Relaxed structures: In2SeS

Films of In2SeS with (100) faces were cut to different thicknesses. Each has the bulk's composition, and bare surfaces. Indices refer to the conventional cell of the ordered crystal (Pmn21). The in-plane lattice was held at the bulk's, and all atoms relaxed.

In2SeS (Pmn21), relaxed in PBE (Quantum ESPRESSO):
{"group": "Pmn2_1", "cell": {"a": 4.087, "b": 4.941, "c": 10.86}, "sites": [["In", "2a", 0, 0.147, 0.8782], ["In", "2a", 0, 0.3812, 0.1175], ["S", "2a", 0, 0.3054, 0.6553], ["Se", "2a", 0, 0.2026, 0.3491]]}

The (100) surface of In2SeS (Pmn21), 4.1 Å film, relaxed in PBE (Quantum ESPRESSO):
8
Lattice="4.9382 0 0 0 10.8601 0 0 0 15.0462" pbc="T T F"
Se 3.704 7.649 5.915
S 3.704 3.227 6.38
In 1.235 6.825 6.985
In 1.235 4.019 7.22
In 3.704 9.449 7.827
In 3.704 1.395 8.061
S 1.235 8.657 8.666
Se 1.235 2.219 9.131

The (100) surface of In2SeS (Pmn21), 6.1 Å film, relaxed in PBE (Quantum ESPRESSO):
12
Lattice="4.9382 0 0 0 10.8601 0 0 0 17.0923" pbc="T T F"
Se 4.251 7.123 6.227
S 3.263 3.74 6.395
In 3.699 1.43 6.815
In 3.432 9.429 6.772
Se 0.968 1.667 8.546
In 1.973 4.22 8.546
In 0.585 6.697 8.546
S 1.572 9.132 8.546
In 3.699 1.43 10.278
In 3.432 9.429 10.32
S 3.263 3.74 10.697
Se 4.251 7.123 10.866

The (100) surface of In2SeS (Pmn21), 8.2 Å film, relaxed in PBE (Quantum ESPRESSO):
16
Lattice="4.9382 0 0 0 10.8601 0 0 0 19.1384" pbc="T T F"
Se 3.996 7.176 6.15
S 3.443 3.644 6.362
In 3.516 9.461 7.138
In 3.811 1.408 7.186
In 0.643 6.709 8.181
In 1.999 4.209 8.304
S 1.402 9.152 8.61
Se 1.099 1.682 8.716
Se 3.839 7.112 10.423
S 3.536 3.722 10.528
In 2.939 9.639 10.834
In 4.296 1.278 10.958
In 1.422 4.031 12.001
In 1.127 6.838 11.952
S 1.496 9.074 12.777
Se 0.943 1.746 12.989
